Relaxed structures: BaSrHfSnO6

In BaSrHfSnO6, every Sn atom was replaced by Ti, Zr or Pb. Each began in the structure of BaSrHfSnO6, and the atoms and the lattice relaxed within its symmetry.

BaSrHfSnO6 (F-43m), unstable to distortion according to a learned potential, relaxed in LAK (VASP):
{"group": "F-43m", "cell": {"a": 8.281}, "sites": [["Ba", "4c", 0.25, 0.25, 0.25], ["Hf", "4a", 0, 0, 0], ["O", "24f", 0, 0, 0.2505], ["Sn", "4b", 0, 0, 0.5], ["Sr", "4d", 0.25, 0.25, 0.75]]}

BaSrHfTiO6 (F-43m), relaxed in PBEsol (VASP):
{"group": "F-43m", "cell": {"a": 8.052}, "sites": [["Ba", "4c", 0.25, 0.25, 0.25], ["Hf", "4a", 0, 0, 0], ["O", "24f", 0, 0, 0.2561], ["Sr", "4d", 0.25, 0.25, 0.75], ["Ti", "4b", 0, 0, 0.5]]}

BaSrHfTiO6 (F-43m), relaxed in LAK (VASP):
{"group": "F-43m", "cell": {"a": 8.15}, "sites": [["Ba", "4d", 0.25, 0.25, 0.75], ["Hf", "4a", 0, 0, 0], ["O", "24f", 0, 0, 0.2555], ["Sr", "4c", 0.25, 0.25, 0.25], ["Ti", "4b", 0, 0, 0.5]]}

BaSrHfPbO6 (F-43m), unstable to distortion according to a learned potential, relaxed in LAK (VASP):
{"group": "F-43m", "cell": {"a": 8.457}, "sites": [["Ba", "4c", 0.25, 0.25, 0.25], ["Hf", "4a", 0, 0, 0], ["O", "24f", 0, 0, 0.2441], ["Pb", "4b", 0, 0, 0.5], ["Sr", "4d", 0.25, 0.25, 0.75]]}
